Computed properties of BaSrIr4CuSb3 (I212121)

BaSrIr4CuSb3 was derived from Sr2Rh4CuSb3 (P-4m2) by replacing Rh by Ir, then replacing 50% of the Sr by Ba in an ordered pattern.

We optimised the atoms and lattice with plane-wave r2SCAN in VASP, keeping the symmetry. We then ran all-electron LDA (VWN) (FLEUR) on the result. For comparison we relaxed it with PBEsol (VASP) and the machine-learned potential PET-OMat-S.

Computing times, on virtual CPUs of a shared Intel Xeon server
Method | k-points | One run
r2SCAN (VASP) | 5×5×5 | not given
r2SCAN (GPAW) | 5×5×5 | 2 h on 8 CPUs
PBEsol (VASP) | 5×5×5 | not given
LDA (VWN) (FLEUR) | 5×5×5 | not given
TM (VASP) | 5×5×5 | not given
PET-OMat-S | n/a | under 1 s on 1 CPU
One run is the wall time to compute the 20-atom cell from scratch, at fixed geometry with those k-points, plus any analysis of its bands, orbitals and charges, which differs between methods.

The density of states is a broadened average over interpolated bands, and can be 20% or more from the value at the Fermi level itself.

The crystal is orthorhombic, I212121 (No. 24), with a = 6.231 Å, b = 6.246 Å, c = 22.017 Å. Its sites are Cu 4a (0.243, 0, 1/4); Ba 4c (0, 1/4, 0.6315); Sr 4c (0, 1/4, 0.1300); Ir 4b (1/4, 0.492, 0), 4b (1/4, 0.008, 0), 4c (0, 1/4, 0.8109), 4c (0, 1/4, 0.3159); Sb 4a (0.760, 0, 1/4), 4c (0, 1/4, 0.9306), 4c (0, 1/4, 0.4351).

At 0 K, PET-OMat-S finds no imaginary vibration in a supercell of 80 atoms.

Method | Formation energy (eV/atom) | Volume per atom (Å³) | Bulk modulus (GPa) | Density of states within 0.4 eV of E_F (states/eV per atom)
r2SCAN | −0.478 | 21.42 | n/a | 0.52
PBEsol | −0.376 | 20.95 | n/a | 0.54
PET-OMat-S | −0.363 | 21.86 | 108 | n/a
LDA (VWN) | n/a | n/a | n/a | 0.57

It has no band gap in r2SCAN.